Relaxed structures: Ba2Ag4BiAs3

In Ba2Ag4BiAs3, a fraction x of the Bi atoms was replaced by Sn. Every composition used one cell of 20 atoms with 2 of these sites, and the atoms and the lattice relaxed.

Ba2Ag4BiAs3 (P-4m2), relaxed in r2SCAN (VASP):
{"group": "P-4m2", "cell": {"a": 4.639, "c": 11.535}, "sites": [["Ag", "1a", 0, 0, 0], ["Ag", "1b", 0.5, 0.5, 0], ["Ag", "2g", 0, 0.5, 0.3531], ["As", "1d", 0, 0, 0.5], ["As", "2g", 0, 0.5, 0.1293], ["Ba", "2g", 0, 0.5, 0.7685], ["Bi", "1c", 0.5, 0.5, 0.5]]}

Ba2Ag4BiAs3 (P-4m2), relaxed in PBEsol (VASP):
{"group": "P-4m2", "cell": {"a": 4.575, "c": 11.385}, "sites": [["Ag", "1a", 0, 0, 0], ["Ag", "1b", 0.5, 0.5, 0], ["Ag", "2g", 0, 0.5, 0.3525], ["As", "1d", 0, 0, 0.5], ["As", "2g", 0, 0.5, 0.1279], ["Ba", "2g", 0, 0.5, 0.7685], ["Bi", "1c", 0.5, 0.5, 0.5]]}

Ba4Ag8SnBiAs6 (I-42m), relaxed in PBEsol (VASP):
{"group": "I-42m", "cell": {"a": 6.457, "c": 22.582}, "sites": [["Ag", "4d", 0, 0.5, 0.25], ["Ag", "4e", 0, 0, 0.2498], ["Ag", "8i", 0.2433, 0.2433, 0.9283], ["As", "4c", 0, 0.5, 0], ["As", "8i", 0.2498, 0.2498, 0.8146], ["Ba", "8i", 0.2491, 0.2491, 0.6329], ["Bi", "2b", 0, 0, 0.5], ["Sn", "2a", 0, 0, 0]]}

Ba2Ag4SnAs3 (P-4m2), relaxed in r2SCAN (VASP):
{"group": "P-4m2", "cell": {"a": 4.595, "c": 11.48}, "sites": [["Ag", "1a", 0, 0, 0], ["Ag", "1b", 0.5, 0.5, 0], ["Ag", "2g", 0, 0.5, 0.3591], ["As", "1d", 0, 0, 0.5], ["As", "2g", 0, 0.5, 0.1313], ["Ba", "2g", 0, 0.5, 0.7656], ["Sn", "1c", 0.5, 0.5, 0.5]]}

Ba2Ag4SnAs3 (P-4m2), relaxed in PBEsol (VASP):
{"group": "P-4m2", "cell": {"a": 4.538, "c": 11.295}, "sites": [["Ag", "1a", 0, 0, 0], ["Ag", "1b", 0.5, 0.5, 0], ["Ag", "2g", 0, 0.5, 0.3587], ["As", "1d", 0, 0, 0.5], ["As", "2g", 0, 0.5, 0.13], ["Ba", "2g", 0, 0.5, 0.7649], ["Sn", "1c", 0.5, 0.5, 0.5]]}
